Relaxed structures: HfZr17Zn3N3

A second Hf atom was put on Zr sites at different distances from the first, in Hf-doped Zr6ZnN. All runs used one cell of 24 atoms, in which the atoms and the lattice relaxed.

HfZr17Zn3N3 (P1), relaxed in r2SCAN:
24
Lattice="-5.0764 5.7727 -0.0061 2.7769 4.8348 -5.3665 -2.3517 -6.6948 -5.3608" pbc="T T T"
Zr -2.073 2.41 -9.882
Zr -2.19 -0.37 -8.119
Hf -2.158 5.389 -8.134
N -0.962 -4.274 -8.038
N -0.944 1.498 -8.049
Zr -4.79 3.379 -7.97
Zr -2.408 -3.305 -6.7
Zr -2.372 2.483 -6.69
Zr -2.358 8.231 -6.695
Zr -4.915 0.6 -6.193
Zr 0.189 0.592 -6.222
Zn -2.296 -0.946 -5.363
Zn 2.738 4.836 -5.375
Zn -2.331 4.869 -5.39
Zr -4.834 3.304 -4.516
Zr 0.259 3.311 -4.52
Zr -2.296 -4.321 -4.043
Zr -2.271 1.425 -4.038
Zr -2.247 7.222 -4.026
Zr 0.153 0.541 -2.766
N -3.715 2.398 -2.685
Zr -2.474 -1.469 -2.598
Zr -2.46 4.278 -2.626
Zr -2.591 1.518 -0.839

HfZr17Zn3N3 (P1), relaxed in PBEsol:
24
Lattice="-5.0468 5.6954 0.0536 2.7797 4.7314 -5.2969 -2.2858 -6.6146 -5.3127" pbc="T T T"
Zr -2.006 2.331 -9.741
N -0.895 -4.245 -7.955
Zr -2.11 -0.417 -8.035
Hf -2.089 5.254 -8.018
N -0.889 1.436 -7.939
Zr -4.718 3.314 -7.806
Zr -2.344 -3.297 -6.629
Zr -2.323 2.396 -6.594
Zr -2.32 8.061 -6.574
Zr 0.231 0.549 -6.139
Zr -4.831 0.57 -6.083
Zn -2.257 -0.945 -5.29
Zn 2.751 4.731 -5.306
Zn -2.278 4.769 -5.284
Zr 0.274 3.242 -4.456
Zr -4.781 3.248 -4.421
Zr -2.239 -4.254 -3.988
Zr -2.222 1.411 -3.953
Zr -2.213 7.115 -3.921
Zr 0.18 0.505 -2.753
N -3.671 2.361 -2.617
Zr -2.447 -1.44 -2.537
Zr -2.445 4.225 -2.533
Zr -2.558 1.497 -0.801

Hf2Zr16Zn3N3 (P1), close pair, relaxed in r2SCAN:
24
Lattice="-5.0652 5.7741 -0.0183 2.765 4.8425 -5.3685 -2.3523 -6.6901 -5.3546" pbc="T T T"
Zr -2.075 2.406 -9.885
Zr -2.188 -0.376 -8.13
N -6.032 1.508 -8.052
N -0.935 1.495 -8.058
Hf -2.159 5.398 -8.137
Zr -4.773 3.388 -7.994
Zr -2.403 -3.285 -6.699
Zr -2.373 2.473 -6.697
Zr -2.352 8.254 -6.693
Zr -4.933 0.609 -6.183
Zr 0.187 0.59 -6.223
Zn -2.336 -0.914 -5.374
Zn -2.314 4.857 -5.399
Zn 2.716 4.872 -5.376
Zr -4.847 3.306 -4.518
Zr 0.259 3.31 -4.527
Hf -2.306 -4.317 -4.029
Zr -2.267 1.44 -4.038
Zr -2.248 7.215 -4.035
Zr 0.144 0.547 -2.767
N -3.714 2.407 -2.687
Zr -2.468 -1.468 -2.607
Zr -2.457 4.291 -2.631
Zr -2.574 1.533 -0.844

Hf2Zr16Zn3N3 (P1), close pair, relaxed in PBEsol:
24
Lattice="-5.0348 5.6949 0.0462 2.775 4.7396 -5.2981 -2.2888 -6.6147 -5.3074" pbc="T T T"
Zr -2.003 2.326 -9.743
Zr -2.101 -0.423 -8.048
Hf -2.08 5.26 -8.016
N -0.877 1.432 -7.945
N -5.933 1.455 -7.904
Zr -4.701 3.317 -7.821
Zr -2.343 -3.281 -6.63
Zr -2.32 2.385 -6.598
Zr -2.314 8.078 -6.571
Zr 0.232 0.546 -6.137
Zr -4.843 0.576 -6.069
Zn -2.286 -0.916 -5.302
Zn -2.264 4.756 -5.285
Zn 2.745 4.758 -5.305
Zr 0.278 3.242 -4.464
Zr -4.79 3.247 -4.42
Hf -2.249 -4.258 -3.977
Zr -2.216 1.425 -3.951
Zr -2.208 7.108 -3.925
Zr 0.178 0.512 -2.753
N -3.67 2.367 -2.615
Zr -2.444 -1.445 -2.549
Zr -2.445 4.234 -2.531
Zr -2.542 1.507 -0.801

Hf2Zr16Zn3N3 (P1), middle pair, relaxed in r2SCAN:
24
Lattice="-5.0618 5.7669 -0.0118 2.7755 4.8414 -5.3604 -2.3578 -6.6942 -5.3498" pbc="T T T"
Zr -2.062 2.408 -9.869
Zr -2.208 -0.368 -8.101
Hf -2.144 5.38 -8.147
N -6.023 1.496 -8.021
N -0.947 1.493 -8.037
Zr -4.781 3.385 -7.955
Zr -2.411 -3.291 -6.683
Zr -2.379 2.484 -6.681
Zr -2.368 8.21 -6.696
Hf -4.915 0.638 -6.204
Zr 0.177 0.587 -6.208
Zn -7.362 -0.952 -5.373
Zn -2.366 -0.918 -5.36
Zn -2.317 4.872 -5.388
Zr -4.84 3.295 -4.517
Zr 0.275 3.322 -4.514
Zr -2.304 -4.343 -4.04
Zr -2.258 1.438 -4.034
Zr -2.229 7.225 -4.024
Zr 0.153 0.548 -2.75
N -3.708 2.393 -2.684
Zr -2.475 -1.482 -2.602
Zr -2.471 4.29 -2.613
Zr -2.573 1.512 -0.845

Hf2Zr16Zn3N3 (P1), middle pair, relaxed in PBEsol:
24
Lattice="-5.0303 5.6866 0.048 2.7824 4.7397 -5.2892 -2.3 -6.6184 -5.3044" pbc="T T T"
Zr -1.998 2.329 -9.73
Zr -2.124 -0.415 -8.021
Hf -2.071 5.246 -8.026
N -5.932 1.442 -7.882
N -0.891 1.432 -7.929
Zr -4.714 3.313 -7.791
Zr -2.359 -3.29 -6.616
Zr -2.328 2.397 -6.585
Zr -2.325 8.042 -6.573
Zr 0.22 0.545 -6.127
Hf -4.834 0.593 -6.087
Zn -7.297 -0.954 -5.265
Zn -2.305 -0.927 -5.289
Zn -2.267 4.772 -5.281
Zr -4.784 3.237 -4.423
Zr 0.287 3.251 -4.449
Zr -2.246 -4.276 -3.989
Zr -2.209 1.417 -3.952
Zr -2.191 7.117 -3.918
Zr 0.184 0.511 -2.738
N -3.663 2.353 -2.617
Zr -2.451 -1.456 -2.543
Zr -2.453 4.229 -2.524
Zr -2.545 1.487 -0.805

Hf2Zr16Zn3N3 (P-1), far pair, relaxed in r2SCAN:
{"group": "P-1", "cell": {"a": 7.687, "b": 7.719, "c": 8.881, "alpha": 81.67, "beta": 67.18, "gamma": 76.55}, "sites": [["Hf", "2i", 0.054, 0.3189, 0.8068], ["N", "1c", 0, 0.5, 0], ["N", "2i", 0.3332, 0.8324, 0.3337], ["Zn", "1a", 0, 0, 0], ["Zn", "2i", 0.3442, 0.3305, 0.3286], ["Zr", "2i", 0.1045, 0.6682, 0.513], ["Zr", "2i", 0.1093, 0.0059, 0.2553], ["Zr", "2i", 0.224, 0.3268, 0.08], ["Zr", "2i", 0.2261, 0.6626, 0.8203], ["Zr", "2i", 0.2775, 0.016, 0.5299], ["Zr", "2i", 0.3876, 0.6523, 0.1359], ["Zr", "2i", 0.4377, 0.0063, 0.846], ["Zr", "2i", 0.4431, 0.3411, 0.5881]]}

Hf2Zr16Zn3N3 (P-1), far pair, relaxed in PBEsol:
{"group": "P-1", "cell": {"a": 7.608, "b": 7.617, "c": 8.773, "alpha": 66.78, "beta": 82.02, "gamma": 77.58}, "sites": [["Hf", "2i", 0.1791, 0.4485, 0.696], ["N", "1g", 0, 0.5, 0.5], ["N", "2i", 0.3326, 0.8333, 0.8339], ["Zn", "1h", 0.5, 0.5, 0.5], ["Zn", "2i", 0.1685, 0.1598, 0.1701], ["Zr", "2i", 0.1546, 0.8857, 0.6342], ["Zr", "2i", 0.1591, 0.0563, 0.9099], ["Zr", "2i", 0.163, 0.7279, 0.3191], ["Zr", "2i", 0.1684, 0.6034, 0.0137], ["Zr", "2i", 0.1734, 0.2763, 0.4234], ["Zr", "2i", 0.4864, 0.2209, 0.9676], ["Zr", "2i", 0.4937, 0.3898, 0.2425], ["Zr", "2i", 0.4948, 0.0633, 0.6533]]}
